Relaxed structures: TaWMo4Al2

One point defect at a time was put into TaWMo4Al2: Al vacancy; Al-on-Mo antisite (8-fold site). The perfect cell has 32 atoms. Its lattice was held, and the atoms relaxed.

TaWMo4Al2 (R-3m), relaxed in PBEsol:
{"group": "R-3m", "cell": {"a": 4.433, "c": 21.744}, "sites": [["Al", "6c", 0, 0, 0.2514], ["Mo", "6c", 0, 0, 0.1268], ["Mo", "6c", 0, 0, 0.3768], ["Ta", "3a", 0, 0, 0], ["W", "3b", 0, 0, 0.5]]}

TaWMo4Al2 (R-3m), relaxed in r2SCAN+SOC:
{"group": "R-3m", "cell": {"a": 4.456, "c": 21.864}, "sites": [["Al", "6c", 0, 0, 0.2516], ["Mo", "6c", 0, 0, 0.1269], ["Mo", "6c", 0, 0, 0.3769], ["Ta", "3a", 0, 0, 0], ["W", "3b", 0, 0, 0.5]]}

A neutral Al vacancy in TaWMo4Al2 (R-3m), 32-atom cell, relaxed in r2SCAN:
{"group": "R3m", "cell": {"a": 8.912, "c": 21.869}, "sites": [["Al", "3a", 0, 0, 0.2491], ["Al", "9b", 0.0049, 0.5024, 0.2478], ["Al", "9b", 0.1697, 0.3394, 0.0863], ["Mo", "3a", 0, 0, 0.1215], ["Mo", "3a", 0, 0, 0.3737], ["Mo", "3a", 0, 0, 0.6576], ["Mo", "3a", 0, 0, 0.8716], ["Mo", "9b", 0.0057, 0.5028, 0.6277], ["Mo", "9b", 0.0098, 0.5049, 0.3751], ["Mo", "9b", 0.1677, 0.3355, 0.21], ["Mo", "9b", 0.2112, 0.4223, 0.4456], ["Ta", "3a", 0, 0, 0.4988], ["Ta", "9b", 0.1747, 0.3494, 0.8376], ["W", "3a", 0, 0, 0.9999], ["W", "9b", 0.0167, 0.5084, 0.9953]]}

A neutral Al vacancy in TaWMo4Al2 (R-3m), 32-atom cell, relaxed in PBEsol (doubtful: a reported test of magnetic order or of stability may not show what is said of it):
{"group": "R3m", "cell": {"a": 8.865, "c": 21.744}, "sites": [["Al", "3a", 0, 0, 0.2492], ["Al", "9b", 0.0069, 0.5034, 0.2475], ["Al", "9b", 0.1707, 0.3414, 0.0866], ["Mo", "3a", 0, 0, 0.1211], ["Mo", "3a", 0, 0, 0.3737], ["Mo", "3a", 0, 0, 0.6577], ["Mo", "3a", 0, 0, 0.8727], ["Mo", "9b", 0.0065, 0.5033, 0.6276], ["Mo", "9b", 0.0073, 0.5037, 0.3749], ["Mo", "9b", 0.1673, 0.3347, 0.21], ["Mo", "9b", 0.2112, 0.4224, 0.4456], ["Ta", "3a", 0, 0, 0.499], ["Ta", "9b", 0.1743, 0.3485, 0.8374], ["W", "3a", 0, 0, 0.9998], ["W", "9b", 0.016, 0.508, 0.9955]]}

A neutral Al-on-Mo antisite (8-fold site) in TaWMo4Al2 (R-3m), 32-atom cell, relaxed in r2SCAN:
{"group": "R3m", "cell": {"a": 8.912, "c": 21.869}, "sites": [["Al", "3a", 0, 0, 0.2508], ["Al", "3a", 0, 0, 0.6237], ["Al", "3a", 0, 0, 0.7506], ["Al", "9b", 0.0021, 0.5011, 0.7486], ["Al", "9b", 0.168, 0.336, 0.5846], ["Mo", "3a", 0, 0, 0.1268], ["Mo", "3a", 0, 0, 0.3774], ["Mo", "3a", 0, 0, 0.8738], ["Mo", "9b", 0.0001, 0.5, 0.8728], ["Mo", "9b", 0.0005, 0.5002, 0.3766], ["Mo", "9b", 0.002, 0.501, 0.6226], ["Mo", "9b", 0.1676, 0.3351, 0.4609], ["Ta", "3a", 0, 0, 0.0004], ["Ta", "9b", 0.007, 0.5035, 0.0006], ["W", "3a", 0, 0, 0.4973], ["W", "9b", 0.1668, 0.3335, 0.8331]]}

A neutral Al-on-Mo antisite (8-fold site) in TaWMo4Al2 (R-3m), 32-atom cell, relaxed in PBEsol:
{"group": "R3m", "cell": {"a": 8.865, "c": 21.744}, "sites": [["Al", "3a", 0, 0, 0.2509], ["Al", "3a", 0, 0, 0.6236], ["Al", "3a", 0, 0, 0.7505], ["Al", "9b", 0.0013, 0.5007, 0.7487], ["Al", "9b", 0.168, 0.336, 0.5844], ["Mo", "3a", 0, 0, 0.1268], ["Mo", "3a", 0, 0, 0.3772], ["Mo", "3a", 0, 0, 0.8738], ["Mo", "9b", 0, 0.5, 0.3767], ["Mo", "9b", 0.0004, 0.5002, 0.873], ["Mo", "9b", 0.0018, 0.5009, 0.6228], ["Mo", "9b", 0.1675, 0.3351, 0.4607], ["Ta", "3a", 0, 0, 0.0003], ["Ta", "9b", 0.0068, 0.5034, 0.0006], ["W", "3a", 0, 0, 0.4972], ["W", "9b", 0.0001, 0.5, 0.4998]]}

A neutral Al-on-Mo antisite (8-fold site) in TaWMo4Al2 (R-3m), 32-atom cell, relaxed in r2SCAN+SOC:
{"group": "R3m", "cell": {"a": 8.912, "c": 21.864}, "sites": [["Al", "3a", 0, 0, 0.1237], ["Al", "3a", 0, 0, 0.2506], ["Al", "3a", 0, 0, 0.7508], ["Al", "9b", 0.0022, 0.5011, 0.2485], ["Al", "9b", 0.1681, 0.3362, 0.0846], ["Mo", "3a", 0, 0, 0.3737], ["Mo", "3a", 0, 0, 0.6268], ["Mo", "3a", 0, 0, 0.8773], ["Mo", "9b", 0.0006, 0.5003, 0.8766], ["Mo", "9b", 0.0018, 0.5009, 0.1226], ["Mo", "9b", 0.1667, 0.3334, 0.7062], ["Mo", "9b", 0.1675, 0.335, 0.9608], ["Ta", "3a", 0, 0, 0.5003], ["Ta", "9b", 0.0069, 0.5034, 0.5006], ["W", "3a", 0, 0, 0.9973], ["W", "9b", 0.1668, 0.3336, 0.3331]]}
